Relaxed structures from a DFT study of interstitial C in AlSb (F-43m)

They can include metastable forms and reference structures, such as a clean host or a free molecule. Learned potentials proposed many of the starting structures, and made any amorphous part.

A periodic cell (Al64CSb64, charge -2), relaxed in r2SCAN+rVV10:
129
Lattice="-12.3163 0 12.3163 0 12.3163 12.3163 -12.3163 12.3163 0" pbc="T T T"
Sb -11.822 13.67 2.56
Al -15.248 12.355 3.039
Al -6.145 3.082 3.084
Al -3.188 6.272 3.125
Al -12.309 9.295 3.059
Al -6.211 9.267 3.096
Al -0.348 3.55 3.425
Sb -10.671 10.857 4.474
Sb -7.735 7.712 4.635
Sb -4.679 4.668 4.658
Sb -14.063 13.979 4.824
Al -12.283 12.357 6.013
Al -15.369 9.245 6.13
Al -9.33 9.242 6.131
Al -6.259 12.348 6.103
Al -9.244 3.072 6.174
Al -6.222 6.19 6.195
Al -3.123 9.285 6.198
Al -3.251 3.161 6.325
Al -0.043 6.269 6.267
Sb -13.798 10.805 7.623
Sb -7.735 4.623 7.737
Sb -10.774 7.647 7.743
Sb -4.651 7.714 7.725
Sb -7.737 10.761 7.676
Sb -10.796 13.861 7.659
Sb -17.02 13.836 7.779
Sb -13.896 16.98 7.753
Al -12.323 9.246 9.209
Al -15.358 12.3 9.194
Al -9.247 12.333 9.21
Al -12.323 15.396 9.221
Al -12.321 3.079 9.276
Al -6.213 3.076 9.288
Al -9.297 6.079 9.347
Al -3.12 6.187 9.293
Al -6.187 9.264 9.258
Al -0.02 9.265 9.284
Al -3.026 12.346 9.329
Sb -16.886 10.755 10.737
Sb -13.836 7.694 10.763
Sb -7.722 7.687 10.793
Sb -10.78 10.786 10.763
Sb -4.603 10.761 10.806
Sb -20.014 13.82 10.773
Sb -13.864 13.86 10.768
Sb -7.688 13.852 10.768
Sb -16.978 16.939 10.809
Sb -10.775 16.928 10.765
Sb -13.877 20.025 10.807
Sb -10.761 4.468 10.933
Al -15.324 3.058 12.343
Al -12.304 6.155 12.318
Al -15.389 9.218 12.312
Al -9.246 9.251 12.322
Al -18.452 12.273 12.265
Al -12.323 12.318 12.31
Al -6.13 12.332 12.326
Al -15.416 15.388 12.319
Al -9.23 15.392 12.307
Al -12.307 18.48 12.313
Al -24.103 12.517 12.426
Al -18.592 18.395 12.368
Al -15.379 21.553 12.397
Al -21.729 14.928 12.485
C -22.527 13.38 13.288
Sb -13.721 23.167 13.734
Sb -19.991 10.748 13.804
Sb -16.966 13.848 13.847
Sb -20.176 16.783 13.833
Sb -13.859 16.932 13.844
Sb -16.987 19.962 13.847
Sb -10.771 20.026 13.844
Sb -13.995 4.808 13.866
Sb -10.789 7.716 13.867
Sb -17.005 7.758 13.858
Sb -13.867 10.779 13.857
Sb -7.686 10.786 13.857
Sb -10.777 13.856 13.855
Sb -4.581 13.863 13.877
Sb -7.69 16.93 13.853
Al -21.681 12.517 14.865
Al -9.241 6.152 15.379
Al -12.332 9.248 15.414
Al -15.419 12.323 15.392
Al -9.232 12.318 15.4
Al -18.522 15.395 15.397
Al -12.323 15.398 15.397
Al -15.4 18.475 15.394
Al -9.24 18.482 15.383
Al -18.449 21.562 15.399
Sb -20.15 13.812 16.775
Sb -16.971 10.802 16.944
Sb -10.776 10.781 16.948
Sb -13.86 13.846 16.937
Sb -7.691 13.86 16.94
Sb -16.934 16.912 16.92
Sb -10.771 16.933 16.933
Sb -20.002 20.007 16.912
Sb -13.832 20.023 16.902
Sb -16.86 23.121 16.872
Sb -13.896 7.75 16.978
Sb -23.103 17.12 17.073
Al -21.579 15.375 18.404
Al -18.432 24.616 18.431
Al -12.313 12.324 18.496
Al -15.413 15.374 18.486
Al -18.464 18.463 18.458
Al -12.323 18.477 18.472
Al -21.547 21.533 18.465
Sb -13.867 10.8 20.044
Sb -16.947 13.814 20.021
Sb -10.766 13.847 20.042
Sb -20.018 16.902 19.968
Sb -13.847 16.912 20.007
Sb -16.907 20.005 19.984
Sb -19.97 23.069 19.961
Sb -23.092 20.073 20.081
Al -18.463 15.4 21.54
Al -21.541 18.448 21.526
Al -15.38 18.464 21.542
Al -18.447 21.534 21.527
Al -21.501 24.585 21.527
Sb -16.889 16.9 23.095
Sb -19.974 19.964 23.054
Sb -23.04 23.058 23.063
Sb -13.7 13.814 23.219
Al -18.446 18.448 24.622
Al -21.507 21.511 24.587

A periodic cell (Al64CSb64, charge -1, atomic moments summing to 0.4 μB), relaxed in r2SCAN+rVV10:
129
Lattice="-12.3163 0 12.3163 0 12.3163 12.3163 -12.3163 12.3163 0" pbc="T T T"
Sb -11.79 13.676 2.645
Al -6.153 3.086 3.088
Al -9.232 6.162 3.071
Al -3.197 6.269 3.12
Al -12.281 9.298 3.078
Al -6.192 9.258 3.106
Al -15.312 12.362 3.083
Al -0.45 3.571 3.425
Sb -10.656 10.863 4.495
Sb -7.725 7.708 4.636
Sb -4.682 4.666 4.66
Sb -14.095 13.981 4.858
Al -12.292 12.351 6.04
Al -15.367 9.234 6.133
Al -9.288 9.249 6.147
Al -18.441 12.31 6.13
Al -6.242 12.342 6.101
Al -9.239 3.071 6.173
Al -12.308 6.161 6.153
Al -6.214 6.19 6.205
Al -0.044 6.244 6.246
Al -3.111 9.277 6.19
Al -3.273 3.182 6.361
Sb -13.805 10.795 7.63
Sb -7.732 4.62 7.739
Sb -10.764 7.657 7.736
Sb -4.636 7.715 7.726
Sb -7.712 10.769 7.69
Sb -10.792 13.856 7.668
Sb -17.034 13.841 7.803
Sb -13.891 16.987 7.769
Al -12.317 9.244 9.211
Al -15.355 12.304 9.197
Al -9.243 12.325 9.218
Al -12.317 15.396 9.229
Al -12.314 3.082 9.264
Al -6.226 3.085 9.313
Al -9.284 6.085 9.345
Al -3.114 6.198 9.31
Al -6.169 9.258 9.264
Al -0.021 9.25 9.262
Sb -16.877 10.744 10.726
Sb -13.838 7.689 10.755
Sb -7.71 7.687 10.797
Sb -10.777 10.779 10.766
Sb -4.598 10.782 10.803
Sb -20.031 13.819 10.798
Sb -13.856 13.855 10.769
Sb -7.689 13.855 10.765
Sb -16.968 16.94 10.818
Sb -10.769 16.93 10.767
Sb -13.863 20.04 10.825
Sb -10.757 4.463 10.928
Al -18.421 12.281 12.248
Al -15.348 3.043 12.316
Al -12.3 6.153 12.305
Al -15.382 9.215 12.31
Al -9.243 9.244 12.322
Al -12.315 12.315 12.311
Al -6.143 12.331 12.325
Al -15.401 15.387 12.32
Al -9.228 15.39 12.309
Al -12.297 18.48 12.318
Al -24.076 12.457 12.374
Al -18.563 18.413 12.37
Al -15.344 21.618 12.388
Al -21.754 14.929 12.508
C -22.605 13.397 13.373
Sb -14.027 4.809 13.822
Sb -17.004 7.753 13.846
Sb -19.941 10.712 13.758
Sb -16.95 13.847 13.844
Sb -20.161 16.782 13.825
Sb -13.847 16.932 13.845
Sb -16.946 19.999 13.845
Sb -10.761 20.027 13.849
Sb -13.686 23.239 13.799
Sb -10.79 7.707 13.86
Sb -13.862 10.776 13.852
Sb -7.687 10.779 13.857
Sb -10.772 13.853 13.854
Sb -4.597 13.864 13.874
Sb -7.689 16.931 13.851
Al -21.627 12.421 14.845
Al -9.25 6.134 15.367
Al -12.329 9.244 15.405
Al -15.407 12.319 15.387
Al -9.231 12.314 15.397
Al -18.511 15.39 15.388
Al -12.313 15.395 15.395
Al -15.386 18.478 15.388
Al -18.459 21.551 15.397
Sb -20.138 13.789 16.756
Sb -16.957 10.8 16.942
Sb -10.775 10.775 16.939
Sb -13.851 13.845 16.93
Sb -7.692 13.856 16.939
Sb -16.926 16.913 16.909
Sb -10.764 16.93 16.932
Sb -20.013 19.99 16.906
Sb -13.822 20.025 16.902
Sb -16.886 23.103 16.898
Sb -13.891 7.739 16.963
Sb -23.119 17.069 17.04
Al -21.579 15.346 18.39
Al -18.464 18.454 18.445
Al -12.307 12.321 18.486
Al -15.4 15.377 18.473
Al -21.549 21.529 18.456
Sb -20.023 16.887 19.942
Sb -13.86 10.799 20.036
Sb -16.935 13.82 20.009
Sb -10.765 13.846 20.034
Sb -13.84 16.915 19.999
Sb -16.91 19.992 19.977
Sb -19.969 23.058 19.958
Sb -23.089 20.053 20.06
Al -18.472 15.388 21.521
Al -21.541 18.431 21.508
Al -15.378 18.459 21.533
Al -18.442 21.526 21.52
Al -21.486 24.596 21.509
Al -15.336 12.348 21.633
Sb -19.964 19.939 23.033
Sb -23 23.027 23.029
Sb -16.898 16.891 23.07
Sb -13.685 13.81 23.215
Al -18.44 18.435 24.615
Al -21.49 21.477 24.574

A periodic cell (Al64CSb64, charge +1, atomic moments summing to 0.5 μB), relaxed in r2SCAN+rVV10:
129
Lattice="-12.3163 0 12.3163 0 12.3163 12.3163 -12.3163 12.3163 0" pbc="T T T"
Al -6.158 6.16 0.008
Al -6.161 3.084 3.09
Al -9.234 6.156 3.09
Al -3.083 6.157 3.092
Al -6.15 9.222 3.093
Al -12.311 9.275 3.053
Al -15.357 12.324 3.053
Al -0.224 3.272 3.372
Al -9.035 12.078 3.367
Sb -4.619 4.618 4.632
Sb -7.694 7.692 4.633
Sb -10.803 10.68 4.758
Sb -13.949 13.827 4.76
Al -6.153 6.159 6.171
Al -0.03 6.206 6.227
Al -3.084 9.231 6.166
Al -12.318 12.31 6.239
Al -6.114 12.285 6.222
Al -9.238 15.394 6.228
Al -3.138 3.115 6.252
Al -9.2 9.174 6.251
Sb -7.702 4.616 7.692
Sb -10.8 7.67 7.728
Sb -4.618 7.698 7.714
Sb -13.874 10.756 7.735
Sb -16.963 13.835 7.73
Sb -10.774 13.855 7.75
Sb -7.676 10.762 7.751
Sb -13.868 16.955 7.753
Al -6.16 3.096 9.239
Al -9.223 6.159 9.238
Al -0.015 9.235 9.232
Al -3.084 12.302 9.228
Al -12.319 9.225 9.267
Al -6.134 9.22 9.288
Al -15.406 12.312 9.264
Al -9.227 12.306 9.275
Al -12.325 15.403 9.274
Al -6.151 15.394 9.26
Al -15.413 18.498 9.287
Al -9.237 18.478 9.258
Sb -10.83 4.649 10.707
Sb -19.987 13.806 10.711
Sb -13.873 7.684 10.787
Sb -7.7 7.684 10.801
Sb -16.951 10.761 10.783
Sb -10.782 10.771 10.796
Sb -4.597 10.785 10.807
Sb -13.864 13.852 10.795
Sb -7.692 13.86 10.797
Sb -16.953 16.937 10.803
Sb -10.773 16.939 10.797
Sb -13.85 20.036 10.808
Al -12.087 0.235 12.095
Al -9.449 2.873 12.098
Al -12.308 6.164 12.315
Al -15.402 9.233 12.323
Al -9.238 9.233 12.328
Al -18.47 12.324 12.314
Al -12.32 12.316 12.33
Al -6.155 12.318 12.331
Al -15.403 15.397 12.326
Al -9.237 15.396 12.333
Al -3.095 15.385 12.317
Al -12.317 18.477 12.329
Al -9.249 21.537 12.317
Al -18.537 18.418 12.354
Al -15.314 21.637 12.358
C -23.085 13.884 12.697
Sb -13.864 4.62 13.843
Sb -20.001 10.756 13.843
Sb -20.181 16.769 13.772
Sb -16.926 20.027 13.829
Sb -13.664 23.286 13.801
Sb -16.932 7.691 13.866
Sb -10.785 7.695 13.863
Sb -13.865 10.772 13.859
Sb -7.695 10.773 13.862
Sb -16.942 13.851 13.861
Sb -10.779 13.856 13.863
Sb -4.617 13.86 13.871
Sb -13.863 16.938 13.861
Sb -7.695 16.939 13.863
Sb -10.775 20.014 13.87
Sb -23.133 13.804 14.743
Al -9.239 6.115 15.349
Al -18.52 15.396 15.347
Al -12.323 9.239 15.399
Al -15.399 12.313 15.398
Al -9.238 12.314 15.394
Al -12.322 15.397 15.393
Al -15.41 18.485 15.383
Al -18.465 21.544 15.385
Sb -13.858 7.698 16.941
Sb -16.934 10.772 16.941
Sb -10.783 10.778 16.929
Sb -13.862 13.855 16.927
Sb -7.704 13.859 16.931
Sb -16.975 16.934 16.894
Sb -10.778 16.932 16.93
Sb -20.018 19.979 16.895
Sb -13.86 20.043 16.901
Sb -16.906 23.094 16.903
Sb -19.95 13.885 17.034
Sb -23.063 17.002 17.04
Al -9.237 9.214 18.43
Al -6.14 12.318 18.437
Al -15.425 15.398 18.43
Al -12.319 18.495 18.437
Al -12.319 12.321 18.468
Al -9.245 15.392 18.474
Al -18.48 18.471 18.465
Al -15.394 21.556 18.467
Sb -13.892 16.963 19.942
Sb -19.989 23.063 19.943
Sb -13.856 10.777 20.003
Sb -16.919 13.874 20.029
Sb -10.785 13.856 20.011
Sb -20 16.947 20.043
Sb -23.073 20.034 20.034
Sb -16.938 20.013 20.001
Al -9.206 12.279 21.479
Al -12.361 15.432 21.48
Al -15.399 18.473 21.537
Al -18.48 21.552 21.536
Sb -13.894 13.904 23.03
Sb -23.046 23.06 23.034
Sb -16.929 16.947 23.1
Sb -20.005 20.02 23.098

A periodic cell (Al27CSb27, atomic moments summing to 0.9 μB), relaxed in r2SCAN+rVV10:
55
Lattice="9.2372 0 -9.2372 0 9.2372 -9.2372 9.2372 9.2372 0" pbc="T T T"
Sb 10.757 10.771 -16.931
Sb 16.906 16.926 -16.948
Sb 13.661 13.996 -16.805
Al 9.238 12.294 -15.369
Al 15.391 18.452 -15.386
Sb 10.754 7.678 -13.878
Sb 13.843 10.782 -13.886
Sb 16.897 13.831 -13.893
Sb 7.667 10.777 -13.846
Sb 13.867 16.974 -13.789
Sb 10.699 13.782 -13.721
Al 9.226 9.218 -12.342
Al 6.147 12.307 -12.271
Al 12.34 12.298 -12.298
Al 15.373 15.354 -12.327
Al 3.111 9.274 -12.233
Al 9.17 15.331 -12.191
Sb 10.76 4.485 -10.922
Sb 13.922 7.686 -10.911
Sb 7.651 7.706 -10.816
Sb 10.73 10.803 -10.812
Sb 16.923 10.762 -10.785
Sb 10.773 16.923 -10.763
Sb 4.639 10.802 -10.674
Sb 13.861 13.84 -10.745
Sb 7.625 13.815 -10.642
Al 9.159 6.001 -9.473
Al 12.522 9.408 -9.475
Al 6.207 3.096 -9.215
Al 12.294 3.124 -9.193
Al 3.075 6.152 -9.223
Al 15.279 6.161 -9.178
Al 6.194 9.235 -9.176
Al 9.213 12.257 -9.166
Sb 11.168 7.402 -8.467
Sb 7.75 4.643 -7.679
Sb 4.621 7.684 -7.682
Sb 13.891 10.797 -7.683
Sb 10.771 13.843 -7.693
Sb 7.807 10.639 -7.579
C 10.635 7.627 -6.455
Al 3.063 9.225 -6.162
Al 6.123 12.306 -6.228
Al 12.312 12.31 -6.157
Al 9.207 15.377 -6.174
Al 6.17 6.157 -6.144
Al 9.386 9.013 -5.989
Al 11.999 6.373 -5.848
Sb 4.638 4.59 -4.628
Sb 10.826 10.748 -4.61
Sb 7.689 7.63 -4.543
Al 9.19 12.231 -3.176
Al 3.064 6.127 -3.126
Al 6.185 9.252 -3.15
Al 9.225 9.225 -0.003

A periodic cell (Al64CSb64, atomic moments summing to 0.9 μB), relaxed in r2SCAN+rVV10:
129
Lattice="-12.3163 0 12.3163 0 12.3163 12.3163 -12.3163 12.3163 0" pbc="T T T"
Al -9.207 9.233 0.047
Al -12.314 12.344 0.052
Al -3.244 5.984 2.815
Al -3.085 0.004 3.082
Al -6.147 3.078 3.076
Al -9.227 6.149 3.083
Al -12.311 9.237 3.085
Sb -4.612 4.62 4.629
Sb -7.685 7.693 4.617
Sb -10.769 10.78 4.617
Sb -13.857 13.866 4.612
Al -12.315 12.323 6.149
Al -6.162 0.005 6.168
Al -9.218 3.062 6.155
Al -6.154 6.165 6.169
Al -9.229 9.235 6.152
Al -15.381 15.392 6.169
Al -0.213 6.377 6.413
Al -2.867 9.029 6.378
Sb -7.682 4.602 7.694
Sb -10.767 7.693 7.688
Sb -13.855 10.78 7.682
Sb -7.674 10.771 7.677
Sb -16.942 13.867 7.701
Sb -10.777 13.874 7.677
Sb -4.646 7.655 7.773
Sb -13.903 16.896 7.788
Al -9.225 6.147 9.221
Al -12.307 9.245 9.214
Al -6.159 9.241 9.249
Al -15.394 12.319 9.222
Al -9.217 12.333 9.19
Al -3.087 12.316 9.243
Al -9.229 18.459 9.249
Al -21.552 12.316 9.27
Al -18.473 15.392 9.266
Al -12.305 15.384 9.252
Al -15.442 18.433 9.319
Sb -13.853 7.696 10.74
Sb -10.756 10.795 10.731
Sb -10.762 4.603 10.758
Sb -7.667 7.672 10.756
Sb -16.942 10.783 10.756
Sb -4.619 10.778 10.788
Sb -20.011 13.853 10.806
Sb -13.869 13.87 10.764
Sb -7.696 13.856 10.764
Sb -10.773 16.931 10.791
Sb -13.856 20.014 10.784
Sb -16.968 16.9 10.866
Al -9.179 9.255 12.231
Al -12.315 6.152 12.269
Al -15.391 9.233 12.268
Al -18.464 12.306 12.332
Al -6.162 12.32 12.316
Al -12.291 12.354 12.253
Al -21.558 15.397 12.338
Al -9.228 15.388 12.318
Al -12.318 18.474 12.323
Al -15.394 21.552 12.322
Al -15.396 15.361 12.365
Al -18.506 18.464 12.377
Sb -13.859 4.526 13.731
Sb -10.691 7.697 13.731
Sb -17.005 7.713 13.755
Sb -13.869 10.845 13.753
Sb -7.699 10.777 13.845
Sb -4.617 13.856 13.845
Sb -7.688 16.934 13.849
Sb -19.974 10.768 13.901
Sb -16.927 13.812 13.905
Sb -23.096 13.894 13.909
Sb -10.771 13.851 13.854
Sb -20.055 16.932 13.917
Sb -13.851 16.93 13.868
Sb -16.935 20.019 13.87
Sb -10.771 20.005 13.869
Sb -13.86 23.092 13.87
Al -12.136 9.407 15.128
Al -12.325 3.145 15.437
Al -9.306 6.168 15.438
Al -18.417 9.231 15.44
Al -6.163 9.245 15.397
Al -21.537 12.325 15.406
Al -15.384 12.255 15.437
Al -9.239 12.303 15.395
Al -18.486 15.372 15.411
Al -12.307 15.389 15.398
Al -15.399 18.469 15.403
Sb -13.705 7.559 16.125
Sb -13.849 13.845 16.93
Sb -7.69 13.847 16.919
Sb -16.942 16.927 16.934
Sb -10.763 16.923 16.941
Sb -20.022 20.014 16.928
Sb -13.854 20.011 16.934
Sb -16.943 23.102 16.94
Sb -16.753 10.598 17.028
Sb -10.778 10.769 16.954
Sb -20.006 13.843 16.971
Sb -23.271 17.113 17.041
C -13.861 7.706 18.217
Al -18.398 12.235 18.436
Al -21.619 15.456 18.43
Al -12.322 12.316 18.484
Al -15.395 15.384 18.464
Al -18.483 18.472 18.467
Al -12.31 18.471 18.468
Al -21.543 21.542 18.483
Al -15.398 21.554 18.466
Sb -16.932 13.833 19.991
Sb -10.756 13.839 20.009
Sb -20.034 16.934 19.993
Sb -13.851 16.925 19.998
Sb -16.942 20.015 20
Sb -20.026 23.105 20.02
Sb -13.809 10.809 20.086
Sb -23.047 20.066 20.099
Al -18.491 15.375 21.508
Al -12.303 15.386 21.531
Al -15.399 18.466 21.526
Al -18.481 21.553 21.539
Al -24.593 21.596 21.631
Sb -16.947 16.916 23.044
Sb -13.828 13.826 23.061
Sb -20.03 20.025 23.08
Sb -23.061 23.122 23.179
Al -15.412 15.331 24.543
Al -18.508 18.45 24.565

A periodic cell (Al64CSb64, charge -2), relaxed in r2SCAN+rVV10:
129
Lattice="-12.3163 0 12.3163 0 12.3163 12.3163 -12.3163 12.3163 0" pbc="T T T"
Al -6.157 6.169 0.013
Al -3.069 0.012 3.083
Al -6.162 3.081 3.09
Al -3.09 6.169 3.085
Al -6.197 9.206 3.125
Al -9.262 12.277 3.13
Sb -4.619 4.617 4.635
Sb -13.843 13.872 4.623
Sb -7.727 7.652 4.658
Sb -10.824 10.762 4.666
Al -9.244 3.086 6.173
Al -6.167 6.134 6.193
Al -9.259 9.22 6.184
Al -15.381 9.254 6.178
Al -18.465 12.335 6.184
Al -12.35 12.318 6.203
Al -6.205 12.277 6.18
Al -15.386 15.4 6.175
Sb -4.615 7.759 7.635
Sb -10.699 13.86 7.624
Sb -13.815 16.987 7.642
Sb -7.691 4.587 7.748
Sb -10.799 7.691 7.726
Sb -7.737 10.762 7.746
Sb -16.913 13.864 7.733
Sb -13.909 10.812 7.765
Al -3.034 6.274 9.132
Al -12.16 15.478 9.086
Al -15.386 6.171 9.236
Al -6.158 9.228 9.242
Al -9.244 6.15 9.255
Al -18.385 9.239 9.265
Al -12.335 9.253 9.26
Al -9.274 12.317 9.273
Al -21.456 12.352 9.299
Al -18.445 15.373 9.309
Al -15.436 12.348 9.382
Sb -13.665 13.973 10.591
Sb -16.931 17.127 10.634
Sb -10.714 16.988 10.739
Sb -13.81 20.069 10.74
Sb -10.778 4.605 10.79
Sb -13.874 7.717 10.801
Sb -7.702 7.699 10.79
Sb -10.836 10.809 10.829
Sb -4.613 10.788 10.766
Sb -7.696 13.872 10.768
Sb -17.054 10.851 10.923
Sb -19.877 13.818 10.941
Al -15.049 15.889 11.978
Al -15.387 3.092 12.312
Al -12.311 6.17 12.312
Al -21.504 9.266 12.306
Al -15.404 9.295 12.332
Al -9.252 9.253 12.306
Al -3.059 9.254 12.301
Al -24.609 12.33 12.319
Al -6.157 12.328 12.311
Al -21.505 15.404 12.313
Al -9.247 15.401 12.311
Al -18.468 18.478 12.327
Al -12.202 18.589 12.28
Al -12.451 12.347 12.358
Sb -15.912 13.699 12.836
Al -18.355 12.536 12.862
Sb -10.805 13.863 13.836
Sb -16.918 20.037 13.845
Sb -13.853 4.63 13.863
Sb -16.942 7.712 13.868
Sb -10.721 7.66 13.853
Sb -20.043 10.751 13.908
Sb -7.702 10.796 13.851
Sb -23.059 13.856 13.862
Sb -4.613 13.869 13.856
Sb -19.854 16.801 13.877
Sb -7.705 16.933 13.862
Sb -13.705 17.125 13.86
Sb -10.707 20.077 13.863
Sb -13.842 23.105 13.855
Sb -13.989 10.847 13.978
C -17.516 13.385 14.459
Al -18.302 14.959 15.227
Al -12.332 9.238 15.312
Al -15.924 12.531 15.279
Al -21.438 18.412 15.338
Al -6.142 9.261 15.385
Al -9.259 12.334 15.388
Al -24.609 15.398 15.384
Al -12.376 15.372 15.374
Al -15.4 18.477 15.393
Al -9.261 18.452 15.412
Al -12.319 21.546 15.402
Sb -14.008 13.818 16.802
Sb -16.949 16.801 16.779
Sb -13.837 7.715 16.906
Sb -10.793 10.769 16.904
Sb -20.013 13.829 16.934
Sb -7.704 13.859 16.943
Sb -23.047 16.949 16.897
Sb -10.817 16.906 16.935
Sb -19.986 20.018 16.913
Sb -13.866 20.017 16.945
Sb -16.925 23.114 16.945
Sb -16.98 10.75 16.968
Al -12.274 6.193 18.416
Al -15.377 9.267 18.43
Al -12.37 12.352 18.386
Al -21.501 15.401 18.426
Al -15.384 15.403 18.428
Al -18.409 18.414 18.363
Al -9.206 9.273 18.451
Al -12.328 18.468 18.485
Sb -13.845 10.801 19.985
Sb -10.764 13.825 20.01
Sb -16.937 13.856 19.979
Sb -13.864 16.921 20.02
Sb -19.97 16.952 19.969
Sb -23.058 20.037 19.985
Sb -16.927 19.98 19.965
Sb -19.976 23.085 20.039
Al -12.27 9.287 21.517
Al -15.397 12.329 21.529
Al -18.459 15.397 21.529
Al -12.301 15.385 21.543
Al -21.489 18.509 21.516
Sb -13.853 13.855 23.09
Sb -16.938 16.944 23.091
Sb -19.983 20.03 23.078
Sb -23.056 23.119 23.089

A periodic cell (Al64CSb64, charge +1, atomic moments summing to 0.5 μB), relaxed in r2SCAN+rVV10:
129
Lattice="-12.3163 0 12.3163 0 12.3163 12.3163 -12.3163 12.3163 0" pbc="T T T"
Al -9.236 9.239 0.018
Al -12.32 12.321 0.014
Al -3.088 0.037 3.117
Al -0.039 3.093 3.104
Al -9.19 6.17 3.145
Al -6.162 9.196 3.13
Al -12.302 9.251 3.104
Al -9.248 12.309 3.093
Sb -4.583 4.535 3.754
Sb -7.526 7.539 4.721
Sb -10.786 10.798 4.654
Sb -14.047 14.055 4.669
C -4.601 4.676 5.801
Al -9.176 9.186 6.135
Al -12.401 12.407 6.129
Al -9.251 3.087 6.168
Al -12.314 6.159 6.156
Al -3.094 9.241 6.161
Al -6.159 12.313 6.155
Al -9.242 15.394 6.15
Al -12.301 18.463 6.16
Al -3.301 3.316 6.388
Al -5.948 5.96 6.391
Sb -10.762 7.7 7.678
Sb -13.866 10.803 7.674
Sb -7.695 10.768 7.688
Sb -10.796 13.866 7.683
Sb -7.725 4.57 7.763
Sb -4.572 7.741 7.778
Sb -16.988 13.828 7.76
Sb -13.806 16.985 7.777
Al -9.241 6.167 9.234
Al -12.303 9.261 9.191
Al -15.387 12.315 9.243
Al -9.262 12.301 9.202
Al -6.178 9.242 9.253
Al -21.551 12.317 9.258
Al -18.509 15.365 9.314
Al -12.308 15.375 9.263
Al -15.354 18.518 9.313
Al -12.316 21.556 9.259
Sb -10.752 4.6 10.747
Sb -13.845 7.72 10.729
Sb -7.716 13.843 10.736
Sb -7.703 7.692 10.784
Sb -16.958 10.799 10.76
Sb -10.781 10.775 10.767
Sb -4.6 10.755 10.762
Sb -20.039 13.829 10.849
Sb -13.861 13.852 10.793
Sb -16.928 16.938 10.783
Sb -10.788 16.96 10.776
Sb -13.82 20.045 10.858
Al -12.262 6.185 12.225
Al -6.201 12.252 12.239
Al -9.251 9.229 12.308
Al -15.374 9.283 12.252
Al -12.318 12.305 12.316
Al -15.396 15.4 12.328
Al -9.279 15.361 12.267
Al -18.47 18.473 12.32
Al -18.477 12.295 12.363
Al -21.576 15.397 12.353
Al -12.288 18.483 12.373
Al -15.391 21.58 12.364
Sb -13.771 4.589 13.719
Sb -4.597 13.761 13.733
Sb -10.785 7.691 13.847
Sb -16.974 7.766 13.753
Sb -7.708 10.764 13.847
Sb -7.76 16.967 13.775
Sb -20.011 10.745 13.9
Sb -13.86 10.772 13.858
Sb -23.121 13.859 13.892
Sb -16.932 13.859 13.867
Sb -10.784 13.851 13.856
Sb -20.011 16.936 13.861
Sb -13.853 16.935 13.87
Sb -16.936 20.015 13.864
Sb -10.736 20.017 13.909
Sb -13.851 23.127 13.903
Al -15.193 6.333 15.104
Al -6.373 15.14 15.129
Al -9.236 6.16 15.386
Al -12.327 9.221 15.39
Al -6.166 9.233 15.392
Al -15.393 12.317 15.397
Al -9.261 12.288 15.383
Al -18.476 15.395 15.403
Al -12.317 15.393 15.402
Al -15.394 18.477 15.403
Sb -16.933 10.775 16.931
Sb -10.792 10.76 16.926
Sb -13.85 13.85 16.939
Sb -20.017 13.853 16.935
Sb -23.094 16.937 16.924
Sb -16.935 16.937 16.936
Sb -10.772 16.934 16.934
Sb -20.023 20.016 16.932
Sb -13.852 20.018 16.936
Sb -16.941 23.093 16.927
Sb -13.864 7.683 16.951
Sb -7.73 13.819 16.959
Al -9.243 9.236 18.47
Al -12.313 12.307 18.473
Al -15.394 15.394 18.469
Al -18.478 18.476 18.467
Al -15.397 21.557 18.468
Al -18.469 24.611 18.483
Sb -13.847 10.762 20.009
Sb -10.769 13.839 20.012
Sb -16.933 13.852 20.003
Sb -20.022 16.937 20
Sb -13.852 16.933 20.006
Sb -23.104 20.026 20.014
Sb -16.94 20.021 20.002
Sb -20.03 23.095 20.015
Al -15.397 12.303 21.532
Al -18.485 15.385 21.526
Al -12.311 15.389 21.535
Al -21.562 18.474 21.535
Al -15.39 18.482 21.527
Al -18.477 21.556 21.54
Sb -13.845 13.836 23.064
Sb -16.94 16.934 23.051
Sb -20.036 20.029 23.071
Sb -23.092 23.096 23.112
Al -15.4 15.387 24.56
Al -18.48 18.473 24.566

A periodic cell (Al27CSb27, charge +1, atomic moments summing to 0.5 μB), relaxed in r2SCAN+rVV10:
55
Lattice="9.2372 0 -9.2372 0 9.2372 -9.2372 9.2372 9.2372 0" pbc="T T T"
Sb 10.638 11.034 -17.097
Sb 13.862 13.923 -16.946
Sb 16.96 16.925 -16.942
Al 12.336 10.048 -15.422
Al 15.465 12.453 -15.404
Al 15.407 18.45 -15.401
Sb 10.868 7.381 -13.954
Sb 7.755 10.721 -13.882
Sb 10.772 13.895 -13.847
Sb 16.942 13.925 -13.795
Sb 13.85 16.953 -13.846
Sb 14.01 11.021 -13.72
Al 9.336 9.165 -12.413
Al 9.236 3.086 -12.315
Al 6.149 6.222 -12.274
Al 6.203 12.181 -12.275
Al 12.301 12.405 -12.259
Al 9.208 15.38 -12.293
Al 12.296 18.458 -12.301
Sb 10.713 4.692 -10.787
Sb 13.862 7.689 -10.796
Sb 10.802 10.723 -10.831
Sb 16.931 10.792 -10.77
Sb 7.693 13.8 -10.781
Sb 10.761 16.913 -10.763
Sb 7.66 7.787 -10.741
Sb 4.573 10.747 -10.728
Sb 13.876 13.894 -10.736
Al 12.325 3.22 -9.316
Al 9.19 12.186 -9.287
Al 9.193 6.225 -9.228
Al 12.321 9.214 -9.246
Al 15.381 12.305 -9.22
Al 12.2 15.278 -9.247
Al 9.238 18.465 -9.245
Al 6.01 9.221 -9.09
Sb 7.658 4.661 -7.715
Sb 10.765 7.717 -7.69
Sb 7.646 10.749 -7.656
Sb 13.861 10.74 -7.702
Sb 10.723 13.695 -7.729
Sb 4.459 7.419 -7.54
Al 9.195 15.271 -6.255
Al 12.312 6.194 -6.155
Al 9.178 3.178 -6.134
C 3.021 8.158 -6.124
Al 9.213 9.22 -6.141
Al 12.306 12.242 -6.15
Al 6.16 6.037 -6.042
Sb 4.644 4.457 -4.563
Sb 7.675 7.676 -4.607
Sb 10.747 10.749 -4.597
Al 6.168 9.226 -3.073
Al 3.168 6.039 -3.045
Al 6.189 6.161 -0.031
